SrNbPO2 (P4/mmm)

This crystal was built from SrNbNO2 (P4/mmm) by replacing N by P.

The geometry is from r2SCAN (VASP, 520 eV cutoff) under symmetry constraints. Single-point runs followed with RPA@r2SCAN (VASP). Values from the machine-learned potential MACE-MPA-0 follow a separate relaxation.

Computing times, on virtual CPUs of a shared Intel Xeon server
Method | k-points | One run
r2SCAN (VASP) | 9×9×9 | not given
r2SCAN (GPAW) | 9×9×9 | 2 min on 8 CPUs
LAK (VASP) | 9×9×9 | not given
MVS (VASP) | 9×9×9 | not given
HSE06 (VASP) | 8×8×8 | not given
RPA@r2SCAN (VASP) | n/a | not given
MACE-MPA-0 | n/a | under 1 s on 1 CPU
PBEsol+DMFT (w2dynamics) | 12×12×10 | not given
One run is the wall time to compute the 5-atom cell from scratch, at fixed geometry with those k-points, plus any analysis of its bands, orbitals and charges, which differs between methods. HSE06 (VASP) takes its exact exchange from every second k-point along each axis. The RPA's time for a cell covers about twenty starts of its program, on the primitive cell and several k-meshes, which count as one run. DMFT's k-points and times are for primitive cells, which can have fewer atoms, and one run covers its bands and all the iterations of its loop.

A machine-learned potential finds that this structure, once disturbed, distorts and gains at least 58 meV per atom. The formation energy's elemental references include orthorhombic P. The RPA's numerical error is about 5 meV per atom in a crystal with a clear gap and 15 in one without, or at times three times that, so it doesn't resolve smaller differences. The density of states is a broadened average over interpolated bands, and can be 20% or more from the value at the Fermi level itself.

{"space_group": "P4/mmm (No. 123)", "abc_angstrom": [4.075, 4.075, 5.005], "angles": [90, 90, 90], "sites": [["P", "1c", 0.5, 0.5, 0], ["O", "2e", 0, 0.5, 0.5], ["Sr", "1a", 0, 0, 0], ["Nb", "1d", 0.5, 0.5, 0.5]]}

Property | Method and value
Formation energy (eV/atom) | r2SCAN gives −2.153, RPA@r2SCAN gives −2.032, MACE-MPA-0 gives −1.996
Volume per atom (Å³) | r2SCAN gives 16.62, MACE-MPA-0 gives 17.06
Bulk modulus (GPa) | MACE-MPA-0 gives 117
Density of states at E_F (states/eV per atom) | r2SCAN gives 0.08

It has no band gap in r2SCAN, and the states at the Fermi level are mainly P p and Nb d. It has none in HSE06 either. Dynamical mean-field theory (PBEsol+DMFT in w2dynamics; U = 3.1 eV and J = 0.48 eV on Nb d; a static U of 8 eV on O p and 2 eV on P p) describes the paramagnet at 600 K. Such results depend on U and J, and some true Mott insulators stay metals. The paramagnet is a semimetal, or has a gap too narrow to survive at this temperature. It has no large unscreened d moment.

At 0 K, MACE-MPA-0 finds it unstable, with imaginary vibration at the zone centre (down to 209i cm⁻¹).